Computed properties of LaCaPO (R-3m)

LaCaPO was built from LaZnPO (R-3m) by replacing Zn by Ca.

VASP relaxed the cell in r2SCAN, with PBE PAW potentials (O, P, Ca_sv, La), a 520 eV cutoff, Gaussian smearing of 0.1 eV. That geometry also served for mBEEF (VASP). A copy was also relaxed with PBEsol (VASP) and the machine-learned potential MACE-MPA-0.

Computing times, on virtual CPUs of a shared Intel Xeon server
Method | k-points | One run
r2SCAN (VASP) | 10×10×10 | 5.1 min on 16 CPUs
PBEsol (VASP) | 10×10×10 | 3.1 min on 4 CPUs
mBEEF (VASP) | 10×10×10 | 12 min on 6 CPUs
MACE-MPA-0 | n/a | 1 s on 1 CPU
One run is the wall time to compute the 8-atom cell from scratch, at fixed geometry with those k-points, plus any analysis of its bands, orbitals and charges, which differs between methods.

The formation energy's elemental references include orthorhombic P. mBEEF is a meta-GGA that was fitted to molecules, solids and adsorption together. mBEEF typically makes a semiconductor's gap 0.5 eV too narrow.

The crystal is trigonal, R-3m (No. 166, hexagonal axes), with a = 4.410 Å, c = 32.647 Å. Its sites are O 6c (0, 0, 0.1931); P 6c (0, 0, 0.3952); Ca 6c (0, 0, 0.2990); La 6c (0, 0, 0.1233). Ca has 4 P at 2.70 to 3.14 Å; La has 4 O at 2.28 to 2.61 and 3 P at 3.24 Å.

Band gap (eV): r2SCAN gives 2.34, PBEsol gives 1.86, mBEEF gives 2.57
Formation energy (eV/atom): r2SCAN gives −2.321, PBEsol gives −2.104, MACE-MPA-0 gives −2.139
Volume per atom (Å³): r2SCAN gives 22.91, PBEsol gives 22.13, MACE-MPA-0 gives 22.60
Bulk modulus (GPa): MACE-MPA-0 gives 67
Harmonic-mean electron mass (m_e): r2SCAN gives 1.888

In r2SCAN the gap is indirect; the valence edge is mainly P p; the conduction edge is mainly Ca d.

At 0 K, MACE-MPA-0 finds no imaginary vibration in a supercell of 32 atoms.